Cu2AgSn6 (C2/m)

Cu2AgSn6 was modelled from Au2AgSn6 (C2/m) by replacing Au by Cu.

Method
VASP relaxed the cell in r2SCAN, with PBE PAW potentials (Cu, Ag, Sn_d), a 500 eV cutoff, Gaussian smearing of 0.1 eV. A copy was also relaxed with PBEsol (GPAW) and the machine-learned potential SevenNet-l3i5.

Computing times, on virtual CPUs of a shared Intel Xeon server
Method | k-points | One run
r2SCAN (VASP) | 8×8×4 | not given
PBEsol (GPAW) | 8×8×4 | 2.8 min on 8 CPUs
SevenNet-l3i5 | n/a | under 1 s on 1 CPU
One run is the wall time to compute the 9-atom cell from scratch, at fixed geometry with those k-points, plus any analysis of its bands, orbitals and charges, which differs between methods.

The density of states is a broadened average over interpolated bands, and can be 20% or more from the value at the Fermi level itself.

Properties
Property | r2SCAN | PBEsol | SevenNet-l3i5
Formation energy (eV/atom) | 0.157 | 0.012 | 0.055
Volume per atom (Å³) | 22.75 | 21.92 | 23.24
Density of states at E_F (states/eV per atom) | 0.37 | 0.39 | n/a

It has no band gap in r2SCAN.

Stability
At 0 K, SevenNet-l3i5 finds almost no stiffness against one strain. In r2SCAN it is unstable against its elements.

Structure
The crystal is monoclinic, C2/m (No. 12), with a = 12.904 Å, b = 4.229 Å, c = 9.271 Å, β = 126.0°. Its sites are Ag 2a (0, 0, 0); Sn 4i (0.0257, 0, 0.690), 4i (0.2658, 0, 0.381), 4i (0.6722, 0, 0.040); Cu 4i (0.5824, 0, 0.255).